Tetragonal La2CuZn4Al3 from first principles

The starting structure is a calculated one from the Alexandria database (agm004529107).

Structure relaxed by r2SCAN in our DFT code. Relaxed separately: PBEsol (our DFT code), the machine-learned potential PET-OMat-S and the hybrid HSE06 (our DFT code).

Computing times, on virtual CPUs of a shared AMD EPYC server
Method | k-points | One run
r2SCAN (our DFT code) | 7×7×3 | 59 s on 1 CPU
r2SCAN (VASP) | 7×7×3 | not given
PBEsol (our DFT code) | 7×7×3 | 35 s on 1 CPU
mBEEF (VASP) | 7×7×3 | not given
r2SCAN+rVV10 (our DFT code) | 7×7×3 | 36 s on 1 CPU
HSE06 (our DFT code) | 7×7×3 | 1.7 min on 4 CPUs
HISS (our DFT code) | 7×7×3 | 1.8 min on 4 CPUs
PET-OMat-S | n/a | under 1 s on 1 CPU
One run is the wall time to compute the 10-atom cell from scratch, at fixed geometry with those k-points, plus any analysis of its bands, orbitals and charges, which differs between methods.

HSE06 tends to make a metal's bands too wide and its moments too large, so a GGA is often nearer to measurement. The density of states is a broadened average over interpolated bands, and can be 20% or more from the value at the Fermi level itself.

data_La2CuZn4Al3
_symmetry_space_group_name_H-M 'P-4m2'
_symmetry_Int_Tables_number 115
_cell_length_a 4.344
_cell_length_b 4.344
_cell_length_c 10.368
_cell_angle_alpha 90
_cell_angle_beta 90
_cell_angle_gamma 90
loop_
_atom_site_label
_atom_site_fract_x
_atom_site_fract_y
_atom_site_fract_z
Al1 0.5 0.5 0
Al2 0 0.5 0.3665
Cu1 0 0 0
Zn1 0.5 0.5 0.5
Zn2 0 0 0.5
Zn3 0 0.5 0.124
La1 0.5 0 0.2471

Formation energy (eV/atom): r2SCAN gives −0.405, PBEsol gives −0.356, PET-OMat-S gives −0.378, HSE06 gives −0.406
Bulk modulus (GPa): PBEsol gives 81, PET-OMat-S gives 71, HSE06 gives 73
Density of states within 0.4 eV of E_F (states/eV per atom): r2SCAN gives 0.46, PBEsol gives 0.49, HSE06 gives 0.40
Shear modulus (GPa): PBEsol gives 42, PET-OMat-S gives 34, HSE06 gives 43

At 0 K, PBEsol finds no imaginary vibration at the zone centre, though PET-OMat-S finds a vibration that is very soft or unstable.